Relaxed structures: Zr

One point defect at a time was put into pure Zr: Zr vacancy; Zr interstitial; H interstitial. The perfect cell has 36 atoms. Its lattice was held, and the atoms relaxed.

A neutral Zr vacancy in Zr (P63/mmc), 36-atom cell, relaxed in PBEsol (GPAW):
{"group": "P-6m2", "cell": {"a": 9.534, "c": 10.232}, "sites": [["Zr", "1b", 0, 0, 0.5], ["Zr", "1c", "1/3", "2/3", 0], ["Zr", "1d", "1/3", "2/3", 0.5], ["Zr", "1e", "2/3", "1/3", 0], ["Zr", "1f", "2/3", "1/3", 0.5], ["Zr", "6l", 0.3332, 0.0043, 0], ["Zr", "6m", 0.0023, 0.3328, 0.5], ["Zr", "6n", 0.1102, 0.5551, 0.248], ["Zr", "6n", 0.1103, 0.2206, 0.2479], ["Zr", "6n", 0.4426, 0.2213, 0.2515]]}

A neutral Zr interstitial in Zr (P63/mmc), 36-atom cell, relaxed in PBEsol (GPAW):
{"group": "P-3m1", "cell": {"a": 9.534, "c": 10.232}, "sites": [["Zr", "1a", 0, 0, 0], ["Zr", "6i", 0.1103, 0.5551, 0.362], ["Zr", "6i", 0.1135, 0.2269, 0.3735], ["Zr", "6i", 0.1158, 0.5579, 0.8664], ["Zr", "6i", 0.1276, 0.2552, 0.8442], ["Zr", "6i", 0.2193, 0.4387, 0.1103], ["Zr", "6i", 0.2269, 0.4537, 0.6061]]}
